Relaxed structures: Hg4MgSe4Te

In Hg4MgSe4Te, every Hg atom was replaced by Be, Cd or Pb. Each began in the structure of Hg4MgSe4Te, and the atoms and the lattice relaxed within its symmetry.

Hg4MgSe4Te (Imm2), relaxed in mBEEF (VASP):
{"group": "Imm2", "cell": {"a": 4.415, "b": 4.421, "c": 30.868}, "sites": [["Hg", "2b", 0, 0.5, 0.0006], ["Hg", "2b", 0, 0.5, 0.4018], ["Hg", "2b", 0, 0.5, 0.5994], ["Hg", "2b", 0, 0.5, 0.8022], ["Mg", "2b", 0, 0.5, 0.1935], ["Se", "2a", 0, 0, 0.0505], ["Se", "2a", 0, 0, 0.4517], ["Se", "2a", 0, 0, 0.6498], ["Se", "2a", 0, 0, 0.8528], ["Te", "2a", 0, 0, 0.2478]]}

Hg4MgSe4Te (Imm2), relaxed in HISS (our DFT code):
{"group": "Imm2", "cell": {"a": 4.383, "b": 4.39, "c": 30.703}, "sites": [["Hg", "2a", 0, 0, 0.1964], ["Hg", "2a", 0, 0, 0.4013], ["Hg", "2a", 0, 0, 0.5978], ["Hg", "2a", 0, 0, 0.9996], ["Mg", "2a", 0, 0, 0.8068], ["Se", "2b", 0, 0.5, 0.0482], ["Se", "2b", 0, 0.5, 0.45], ["Se", "2b", 0, 0.5, 0.6465], ["Se", "2b", 0, 0.5, 0.8514], ["Te", "2b", 0, 0.5, 0.252]]}

Hg4MgSe4Te (Imm2), relaxed in HSE06 (our DFT code):
{"group": "Imm2", "cell": {"a": 4.413, "b": 4.415, "c": 30.904}, "sites": [["Hg", "2b", 0, 0.5, 0.1967], ["Hg", "2b", 0, 0.5, 0.4009], ["Hg", "2b", 0, 0.5, 0.5979], ["Hg", "2b", 0, 0.5, 0.9994], ["Mg", "2b", 0, 0.5, 0.8068], ["Se", "2a", 0, 0, 0.0483], ["Se", "2a", 0, 0, 0.4498], ["Se", "2a", 0, 0, 0.6468], ["Se", "2a", 0, 0, 0.851], ["Te", "2a", 0, 0, 0.2525]]}

Be4MgSe4Te (Imm2), relaxed in mBEEF (VASP):
{"group": "Imm2", "cell": {"a": 3.779, "b": 3.803, "c": 27.535}, "sites": [["Be", "2a", 0, 0, 0.0032], ["Be", "2a", 0, 0, 0.1845], ["Be", "2a", 0, 0, 0.4124], ["Be", "2a", 0, 0, 0.5937], ["Mg", "2a", 0, 0, 0.807], ["Se", "2b", 0, 0.5, 0.0483], ["Se", "2b", 0, 0.5, 0.4577], ["Se", "2b", 0, 0.5, 0.639], ["Se", "2b", 0, 0.5, 0.8672], ["Te", "2b", 0, 0.5, 0.237]]}

Be4MgSe4Te (Imm2), relaxed in HISS (our DFT code):
{"group": "Imm2", "cell": {"a": 3.77, "b": 3.795, "c": 27.49}, "sites": [["Be", "2b", 0, 0.5, 0.0033], ["Be", "2b", 0, 0.5, 0.1841], ["Be", "2b", 0, 0.5, 0.4128], ["Be", "2b", 0, 0.5, 0.5936], ["Mg", "2b", 0, 0.5, 0.8071], ["Se", "2a", 0, 0, 0.0483], ["Se", "2a", 0, 0, 0.4579], ["Se", "2a", 0, 0, 0.6387], ["Se", "2a", 0, 0, 0.8676], ["Te", "2a", 0, 0, 0.2367]]}

Be4MgSe4Te (Imm2), relaxed in HSE06 (our DFT code):
{"group": "Imm2", "cell": {"a": 3.776, "b": 3.801, "c": 27.547}, "sites": [["Be", "2b", 0, 0.5, 0.0033], ["Be", "2b", 0, 0.5, 0.1841], ["Be", "2b", 0, 0.5, 0.4128], ["Be", "2b", 0, 0.5, 0.5936], ["Mg", "2b", 0, 0.5, 0.807], ["Se", "2a", 0, 0, 0.0483], ["Se", "2a", 0, 0, 0.4579], ["Se", "2a", 0, 0, 0.6387], ["Se", "2a", 0, 0, 0.8677], ["Te", "2a", 0, 0, 0.2366]]}

Cd4MgSe4Te (Imm2), relaxed in PBEsol (our DFT code) (doubtful: two programs disagree under PBEsol):
{"group": "Imm2", "cell": {"a": 4.351, "b": 4.356, "c": 30.575}, "sites": [["Cd", "2a", 0, 0, 0.1953], ["Cd", "2a", 0, 0, 0.4019], ["Cd", "2a", 0, 0, 0.5973], ["Cd", "2a", 0, 0, 0.9996], ["Mg", "2a", 0, 0, 0.8069], ["Se", "2b", 0, 0.5, 0.0483], ["Se", "2b", 0, 0.5, 0.4506], ["Se", "2b", 0, 0.5, 0.646], ["Se", "2b", 0, 0.5, 0.8526], ["Te", "2b", 0, 0.5, 0.2516]]}

Cd4MgSe4Te (Imm2), relaxed in r2SCAN+rVV10 (our DFT code):
{"group": "Imm2", "cell": {"a": 4.366, "b": 4.367, "c": 30.616}, "sites": [["Cd", "2b", 0, 0.5, 0.0005], ["Cd", "2b", 0, 0.5, 0.4027], ["Cd", "2b", 0, 0.5, 0.5983], ["Cd", "2b", 0, 0.5, 0.8045], ["Mg", "2b", 0, 0.5, 0.193], ["Se", "2a", 0, 0, 0.0495], ["Se", "2a", 0, 0, 0.4518], ["Se", "2a", 0, 0, 0.6479], ["Se", "2a", 0, 0, 0.8539], ["Te", "2a", 0, 0, 0.2478]]}

Cd4MgSe4Te (Imm2), relaxed in mBEEF (VASP):
{"group": "Imm2", "cell": {"a": 4.393, "b": 4.407, "c": 30.963}, "sites": [["Cd", "2a", 0, 0, 0.001], ["Cd", "2a", 0, 0, 0.4025], ["Cd", "2a", 0, 0, 0.5992], ["Cd", "2a", 0, 0, 0.8032], ["Mg", "2a", 0, 0, 0.1933], ["Se", "2b", 0, 0.5, 0.0501], ["Se", "2b", 0, 0.5, 0.4518], ["Se", "2b", 0, 0.5, 0.6488], ["Se", "2b", 0, 0.5, 0.853], ["Te", "2b", 0, 0.5, 0.2471]]}

Cd4MgSe4Te (Imm2), relaxed in HISS (our DFT code):
{"group": "Imm2", "cell": {"a": 4.367, "b": 4.368, "c": 30.718}, "sites": [["Cd", "2a", 0, 0, 0.1955], ["Cd", "2a", 0, 0, 0.4017], ["Cd", "2a", 0, 0, 0.5973], ["Cd", "2a", 0, 0, 0.9995], ["Mg", "2a", 0, 0, 0.8068], ["Se", "2b", 0, 0.5, 0.0483], ["Se", "2b", 0, 0.5, 0.4504], ["Se", "2b", 0, 0.5, 0.6462], ["Se", "2b", 0, 0.5, 0.8523], ["Te", "2b", 0, 0.5, 0.252]]}

Cd4MgSe4Te (Imm2), relaxed in HSE06 (our DFT code):
{"group": "Imm2", "cell": {"a": 4.389, "b": 4.39, "c": 30.884}, "sites": [["Cd", "2a", 0, 0, 0.0006], ["Cd", "2a", 0, 0, 0.4026], ["Cd", "2a", 0, 0, 0.5986], ["Cd", "2a", 0, 0, 0.8042], ["Mg", "2a", 0, 0, 0.1932], ["Se", "2b", 0, 0.5, 0.0497], ["Se", "2b", 0, 0.5, 0.4517], ["Se", "2b", 0, 0.5, 0.6481], ["Se", "2b", 0, 0.5, 0.8536], ["Te", "2b", 0, 0.5, 0.2477]]}

Pb4MgSe4Te (Imm2), held on the lattice of Hg4MgSe4Te, relaxed in r2SCAN (our DFT code):
{"group": "Imm2", "cell": {"a": 4.428, "b": 4.432, "c": 30.761}, "sites": [["Mg", "2b", 0, 0.5, 0.1909], ["Pb", "2b", 0, 0.5, 0.0044], ["Pb", "2b", 0, 0.5, 0.3993], ["Pb", "2b", 0, 0.5, 0.6089], ["Pb", "2b", 0, 0.5, 0.7951], ["Se", "2a", 0, 0, 0.057], ["Se", "2a", 0, 0, 0.452], ["Se", "2a", 0, 0, 0.6615], ["Se", "2a", 0, 0, 0.847], ["Te", "2a", 0, 0, 0.2338]]}

Pb4MgSe4Te (Imm2), held on the lattice of Hg4MgSe4Te, relaxed in PBEsol (our DFT code):
{"group": "Imm2", "cell": {"a": 4.397, "b": 4.401, "c": 30.517}, "sites": [["Mg", "2b", 0, 0.5, 0.8097], ["Pb", "2b", 0, 0.5, 0.2052], ["Pb", "2b", 0, 0.5, 0.3907], ["Pb", "2b", 0, 0.5, 0.6008], ["Pb", "2b", 0, 0.5, 0.9955], ["Se", "2a", 0, 0, 0.0479], ["Se", "2a", 0, 0, 0.4422], ["Se", "2a", 0, 0, 0.6535], ["Se", "2a", 0, 0, 0.8384], ["Te", "2a", 0, 0, 0.2662]]}

Pb4MgSe4Te (Imm2), held on the lattice of Hg4MgSe4Te, relaxed in mBEEF (VASP):
{"group": "Imm2", "cell": {"a": 4.419, "b": 4.428, "c": 30.807}, "sites": [["Mg", "2a", 0, 0, 0.1915], ["Pb", "2a", 0, 0, 0.0042], ["Pb", "2a", 0, 0, 0.3993], ["Pb", "2a", 0, 0, 0.6085], ["Pb", "2a", 0, 0, 0.7954], ["Se", "2b", 0, 0.5, 0.0565], ["Se", "2b", 0, 0.5, 0.4518], ["Se", "2b", 0, 0.5, 0.661], ["Se", "2b", 0, 0.5, 0.8471], ["Te", "2b", 0, 0.5, 0.2347]]}

Pb4MgSe4Te (Imm2), held on the lattice of Hg4MgSe4Te, relaxed in HISS (our DFT code):
{"group": "Imm2", "cell": {"a": 4.388, "b": 4.396, "c": 30.631}, "sites": [["Mg", "2a", 0, 0, 0.8091], ["Pb", "2a", 0, 0, 0.205], ["Pb", "2a", 0, 0, 0.3912], ["Pb", "2a", 0, 0, 0.6008], ["Pb", "2a", 0, 0, 0.9957], ["Se", "2b", 0, 0.5, 0.048], ["Se", "2b", 0, 0.5, 0.443], ["Se", "2b", 0, 0.5, 0.6529], ["Se", "2b", 0, 0.5, 0.8385], ["Te", "2b", 0, 0.5, 0.2659]]}

Pb4MgSe4Te (Imm2), held on the lattice of Hg4MgSe4Te, relaxed in HSE06 (our DFT code):
{"group": "Imm2", "cell": {"a": 4.419, "b": 4.421, "c": 30.832}, "sites": [["Mg", "2b", 0, 0.5, 0.809], ["Pb", "2b", 0, 0.5, 0.2051], ["Pb", "2b", 0, 0.5, 0.391], ["Pb", "2b", 0, 0.5, 0.6007], ["Pb", "2b", 0, 0.5, 0.9956], ["Se", "2a", 0, 0, 0.048], ["Se", "2a", 0, 0, 0.443], ["Se", "2a", 0, 0, 0.653], ["Se", "2a", 0, 0, 0.8384], ["Te", "2a", 0, 0, 0.2661]]}
